Cubic Cu5Ag from first principles

Cu5Ag was built from Cu5Sn (F-43m) by replacing Sn by Ag.

We optimised the atoms and lattice with plane-wave r2SCAN in our DFT code, keeping the symmetry. For comparison we relaxed it with the hybrid HSE06 (our DFT code).

Computing times, on virtual CPUs of a shared AMD EPYC server
Method | k-points | One run
r2SCAN (our DFT code) | 9×9×9 | 31 s on 1 CPU
r2SCAN+SOC (our DFT code) | 9×9×9 | 88 s on 1 CPU
MS-B86bl (VASP) | 9×9×9 | not given
HSE06 (our DFT code) | 7×7×7 | 41 s on 4 CPUs
One run is the wall time to compute the 6-atom cell from scratch, at fixed geometry with those k-points, plus any analysis of its bands, orbitals and charges, which differs between methods.

The plasma energy is the unscreened one, from the bands' slopes on the Fermi surface, which was sampled on a fine grid of its own, and not on the k-mesh. It is not the plasmon's energy, which is shifted by transitions between bands. Among metals that have been measured, Drude fits to optical data mostly come within 10% of such values for simple and noble metals. They are up to about 40% lower for transition metals and their compounds, and lower still for strongly correlated ones. The resistivity is only the part that phonons cause in a perfect, ordered crystal, by the Boltzmann equation with harmonic phonons and no thermal expansion. In tests, half of 74 compounds measured 1.1 to 2 times r2SCAN's value, or 1.2 to 2.1 times PBEsol's, in part from their defects. A quarter measured more, carbides often several times as much, and a few about a third less than was computed. HSE06 tends to make a metal's bands too wide and its moments too large, so a GGA is often nearer to measurement.

data_Cu5Ag
_symmetry_space_group_name_H-M 'F-43m'
_symmetry_Int_Tables_number 216
_cell_length_a 6.756
_cell_length_b 6.756
_cell_length_c 6.756
_cell_angle_alpha 90
_cell_angle_beta 90
_cell_angle_gamma 90
loop_
_atom_site_label
_atom_site_fract_x
_atom_site_fract_y
_atom_site_fract_z
Cu1 0 0 0
Cu2 0.1253 0.1253 0.3747
Ag1 0.25 0.25 0.75

At 0 K, r2SCAN finds no imaginary vibration in a supercell of 162 atoms. In r2SCAN it is unstable against its elements.

Property | Method and value
Formation energy (eV/atom) | r2SCAN gives 0.132, HSE06 gives 0.106
Volume per atom (Å³) | r2SCAN gives 12.85, HSE06 gives 13.43
Resistivity from phonons at 300 K (mean over directions), in μΩ cm | r2SCAN gives 5.7
Drude plasma energy (mean over directions), in eV | r2SCAN gives 7.11

It has no band gap in r2SCAN. It has none in HSE06 either.